Relaxed structures: Zr2SnSiTe2

In Zr2SnSiTe2, one Zr atom in 8 was replaced by Hf or Ta. All runs used one cell of 24 atoms, in which the atoms and the lattice relaxed.

Zr2SnSiTe2 (P-4m2), relaxed in SG4 (VASP):
{"group": "P-4m2", "cell": {"a": 3.89, "c": 8.634}, "sites": [["Si", "1b", 0.5, 0.5, 0], ["Sn", "1a", 0, 0, 0], ["Te", "2g", 0, 0.5, 0.6177], ["Zr", "2g", 0, 0.5, 0.255]]}

Hf substituting for Zr in Zr2SnSiTe2 (P-4m2), 1 in 8, relaxed in r2SCAN (VASP):
24
Lattice="7.8782 0 0 0 -7.8822 0 -3.9391 -3.9411 -8.7954" pbc="T T T"
Si -1.974 -9.853 -8.785
Si 1.974 -9.853 -8.785
Sn 0 -7.882 -8.794
Sn 3.939 -7.883 -8.791
Si -1.969 -5.912 -8.793
Si 1.969 -5.912 -8.793
Sn 0 -3.941 -8.794
Sn 3.939 -3.94 -8.791
Zr 0 -9.853 -6.576
Hf 3.939 -9.853 -6.589
Zr 0 -5.912 -6.575
Zr 3.939 -5.912 -6.578
Te -1.981 -7.894 -5.478
Te 1.981 -7.894 -5.478
Te -1.981 -3.93 -5.478
Te 1.981 -3.93 -5.478
Te 0 -5.912 -3.33
Te 3.939 -5.912 -3.321
Te 0 -1.971 -3.321
Te 3.939 -1.971 -3.326
Zr 1.97 -7.882 -2.218
Zr 5.909 -7.882 -2.218
Zr 1.97 -3.941 -2.218
Zr 5.909 -3.941 -2.218

Hf substituting for Zr in Zr2SnSiTe2 (P-4m2), 1 in 8, relaxed in PBEsol (VASP):
24
Lattice="7.7965 0 0 0 -7.7995 0 -3.8983 -3.8998 -8.6448" pbc="T T T"
Si -1.952 -9.749 -8.635
Si 1.952 -9.749 -8.635
Sn 0 -7.8 -8.644
Sn 3.898 -7.8 -8.641
Si -1.949 -5.85 -8.643
Si 1.949 -5.85 -8.643
Sn 0 -3.9 -8.644
Sn 3.898 -3.899 -8.641
Hf 3.898 -9.749 -6.454
Zr 0 -9.749 -6.445
Zr 0 -5.85 -6.443
Zr 3.898 -5.85 -6.446
Te -1.957 -7.808 -5.353
Te 1.957 -7.808 -5.353
Te -1.957 -3.891 -5.353
Te 1.957 -3.891 -5.353
Te 0 -5.85 -3.301
Te 3.898 -5.85 -3.295
Te 0 -1.95 -3.295
Te 3.898 -1.95 -3.301
Zr 1.949 -7.8 -2.199
Zr 5.847 -7.8 -2.199
Zr 1.949 -3.899 -2.199
Zr 5.847 -3.899 -2.199

Hf substituting for Zr in Zr2SnSiTe2 (P-4m2), 1 in 8, relaxed in SG4 (VASP):
24
Lattice="7.7766 0 0 0 -7.7793 0 -3.8883 -3.8896 -8.6202" pbc="T T T"
Si -1.947 -9.724 -8.611
Si 1.947 -9.724 -8.611
Sn 0 -7.78 -8.619
Sn 3.888 -7.78 -8.617
Si -1.944 -5.834 -8.619
Si 1.944 -5.834 -8.619
Sn 0 -3.889 -8.619
Sn 3.888 -3.889 -8.617
Zr 0 -9.724 -6.421
Hf 3.888 -9.724 -6.429
Zr 0 -5.834 -6.42
Zr 3.888 -5.834 -6.422
Te -1.951 -7.787 -5.328
Te 1.951 -7.787 -5.328
Te -1.951 -3.882 -5.328
Te 1.951 -3.882 -5.328
Te 0 -5.834 -3.301
Te 3.888 -5.834 -3.295
Te 0 -1.945 -3.295
Te 3.888 -1.945 -3.301
Zr 1.944 -7.78 -2.198
Zr 5.832 -7.78 -2.198
Zr 1.944 -3.889 -2.198
Zr 5.832 -3.889 -2.198

Ta substituting for Zr in Zr2SnSiTe2 (P-4m2), 1 in 8, relaxed in r2SCAN (VASP):
24
Lattice="7.8252 0 0 0 -7.8396 0 -3.9126 -3.9198 -8.8396" pbc="T T T"
Sn 0 -11.748 -8.823
Si -1.985 -9.799 -8.811
Si 1.985 -9.799 -8.811
Sn 0 -7.851 -8.823
Si -1.948 -5.88 -8.815
Si 1.948 -5.88 -8.815
Ta 3.913 -9.799 -6.746
Zr 0 -9.799 -6.612
Zr 0 -5.88 -6.626
Zr 3.913 -5.88 -6.615
Te -2.004 -7.888 -5.528
Te 2.004 -7.888 -5.528
Te -2.004 -3.872 -5.528
Te 2.004 -3.872 -5.528
Te 0 -5.88 -3.384
Te 3.913 -5.88 -3.323
Te 0 -1.96 -3.324
Te 3.913 -1.96 -3.292
Zr 1.958 -7.84 -2.206
Zr 5.867 -7.84 -2.206
Zr 1.958 -3.919 -2.206
Zr 5.867 -3.919 -2.206
Sn 0 -3.911 0.001
Sn 0 -0.008 0.001

Ta substituting for Zr in Zr2SnSiTe2 (P-4m2), 1 in 8, relaxed in PBEsol (VASP):
24
Lattice="7.7524 0 0 0 -7.7648 0 -3.8762 -3.8824 -8.6683" pbc="T T T"
Sn 0 -11.638 -8.657
Sn 0 -7.774 -8.657
Sn 3.876 -7.759 -8.663
Si -1.93 -5.824 -8.651
Si 1.93 -5.824 -8.651
Sn 3.876 -3.888 -8.663
Si -1.962 -9.706 -8.637
Si 1.962 -9.706 -8.637
Ta 3.876 -9.706 -6.56
Zr 0 -9.706 -6.463
Zr 0 -5.824 -6.479
Zr 3.876 -5.824 -6.464
Te -1.977 -7.804 -5.385
Te 1.977 -7.804 -5.385
Te -1.977 -3.843 -5.385
Te 1.977 -3.843 -5.385
Te 0 -5.824 -3.344
Te 3.876 -5.824 -3.292
Te 0 -1.941 -3.294
Te 3.876 -1.941 -3.287
Zr 1.938 -7.766 -2.188
Zr 5.814 -7.766 -2.188
Zr 1.938 -3.881 -2.188
Zr 5.814 -3.881 -2.188

Ta substituting for Zr in Zr2SnSiTe2 (P-4m2), 1 in 8, relaxed in SG4 (VASP):
24
Lattice="7.7339 0 0 0 -7.7443 0 -3.867 -3.8721 -8.6371" pbc="T T T"
Sn 0 -11.607 -8.627
Si -1.956 -9.68 -8.605
Si 1.956 -9.68 -8.605
Sn 0 -7.754 -8.627
Sn 3.867 -7.74 -8.63
Si -1.926 -5.808 -8.622
Si 1.926 -5.808 -8.622
Sn 3.867 -3.876 -8.63
Ta 3.867 -9.68 -6.522
Zr 0 -5.808 -6.452
Zr 0 -9.68 -6.435
Zr 3.867 -5.808 -6.436
Te -1.97 -7.781 -5.355
Te 1.97 -7.781 -5.355
Te -1.97 -3.835 -5.355
Te 1.97 -3.835 -5.355
Te 0 -5.808 -3.34
Te 3.867 -5.808 -3.291
Te 0 -1.936 -3.293
Te 3.867 -1.936 -3.294
Zr 1.934 -7.745 -2.186
Zr 5.8 -7.745 -2.186
Zr 1.934 -3.871 -2.186
Zr 5.8 -3.871 -2.186
